Relaxed structures: Ta3WRu2

Films of Ta3WRu2 with (101) faces were cut to different thicknesses. Each has the bulk's composition, and bare surfaces. Indices refer to the conventional cell of the ordered crystal (P4/mmm). On the cubic axes of the simpler crystal in which Ru and W aren't told apart, (101) is of the type {310}. The in-plane lattice was held at the bulk's, and all atoms relaxed.

The (101) surface of Ta3WRu2 (P4/mmm), 6.0 Å film, relaxed in r2SCAN:
12
Lattice="10.0187 0 0 0 3.189 0 0 0 18.0523" pbc="T T F"
Ta 5.96 0 6.729
Ru 0.743 1.594 6.711
Ta 8.933 0 7.433
W 4.074 1.594 7.538
Ta 1.99 0 8.364
Ru 7.033 1.594 8.572
Ru 9.943 1.594 9.48
Ta 4.968 0 9.688
W 2.883 1.594 10.514
Ta 8.044 0 10.62
Ta 0.997 0 11.323
Ru 6.215 1.594 11.341

The (101) surface of Ta3WRu2 (P4/mmm), 6.0 Å film, relaxed in PBEsol:
12
Lattice="9.949 0 0 0 3.1751 0 0 0 18.0523" pbc="T T F"
Ta 5.939 0 6.748
Ru 0.76 1.588 6.725
Ta 8.866 0 7.427
W 4.044 1.588 7.54
Ta 1.972 0 8.378
Ru 6.992 1.588 8.584
Ru 9.866 1.588 9.469
Ta 4.937 0 9.675
W 2.865 1.588 10.512
Ta 7.993 0 10.625
Ta 0.97 0 11.304
Ru 6.149 1.588 11.327

The (101) surface of Ta3WRu2 (P4/mmm), 9.0 Å film, relaxed in r2SCAN:
18
Lattice="10.0187 0 0 0 3.189 0 0 0 21.0615" pbc="T T F"
Ta 5.925 0 6.682
Ru 0.713 1.594 6.77
Ta 8.926 0 7.435
W 4.035 1.594 7.495
Ta 2.006 0 8.43
Ru 6.978 1.594 8.571
Ru 9.895 1.594 9.498
Ta 4.96 0 9.597
Ta 7.978 0 10.531
W 2.969 1.594 10.531
Ta 0.977 0 11.464
Ru 6.061 1.594 11.563
Ru 8.978 1.594 12.49
Ta 3.931 0 12.632
Ta 7.03 0 13.626
W 1.902 1.594 13.566
Ru 5.224 1.594 14.292
Ta 0.012 0 14.379

The (101) surface of Ta3WRu2 (P4/mmm), 9.0 Å film, relaxed in PBEsol:
18
Lattice="9.949 0 0 0 3.1751 0 0 0 21.0615" pbc="T T F"
Ta 5.88 0 6.708
Ru 0.72 1.588 6.799
Ta 8.853 0 7.449
W 3.987 1.588 7.505
Ta 1.984 0 8.455
Ru 6.93 1.588 8.578
Ru 9.828 1.588 9.499
Ta 4.932 0 9.599
Ta 7.922 0 10.531
W 2.948 1.588 10.531
Ta 0.964 0 11.463
Ru 6.017 1.588 11.562
Ru 8.915 1.588 12.483
Ta 3.912 0 12.606
Ta 6.991 0 13.612
W 1.909 1.588 13.556
Ru 5.176 1.588 14.263
Ta 0.016 0 14.353

The (101) surface of Ta3WRu2 (P4/mmm), 12.0 Å film, relaxed in r2SCAN:
24
Lattice="10.0187 0 0 0 3.189 0 0 0 24.0707" pbc="T T F"
Ta 5.908 0 6.661
Ru 0.691 1.594 6.793
Ta 8.902 0 7.442
W 4.018 1.594 7.472
Ta 1.992 0 8.432
Ru 6.957 1.594 8.572
Ru 9.874 1.594 9.527
Ta 4.937 0 9.564
Ta 7.968 0 10.518
W 2.953 1.594 10.508
Ta 0.979 0 11.491
Ru 6.004 1.594 11.579
Ru 8.932 1.594 12.492
Ta 3.938 0 12.58
Ta 6.967 0 13.553
W 1.963 1.594 13.563
Ta 9.998 0 14.507
Ru 5.061 1.594 14.543
Ru 7.978 1.594 15.499
Ta 2.925 0 15.639
Ta 6.033 0 16.628
W 0.899 1.594 16.599
Ru 4.226 1.594 17.278
Ta 9.028 0 17.41

The (101) surface of Ta3WRu2 (P4/mmm), 12.0 Å film, relaxed in PBEsol:
24
Lattice="9.949 0 0 0 3.1751 0 0 0 24.0707" pbc="T T F"
Ta 5.865 0 6.696
Ru 0.7 1.588 6.827
Ta 8.836 0 7.465
W 3.971 1.588 7.493
Ta 1.973 0 8.465
Ru 6.908 1.588 8.584
Ru 9.809 1.588 9.537
Ta 4.911 0 9.578
Ta 7.913 0 10.525
W 2.935 1.588 10.518
Ta 0.966 0 11.497
Ru 5.963 1.588 11.581
Ru 8.869 1.588 12.49
Ta 3.916 0 12.573
Ta 6.918 0 13.546
W 1.947 1.588 13.553
Ta 9.921 0 14.493
Ru 5.022 1.588 14.534
Ru 7.924 1.588 15.487
Ta 2.91 0 15.605
Ta 5.995 0 16.605
W 0.911 1.588 16.578
Ru 4.182 1.588 17.243
Ta 8.966 0 17.375
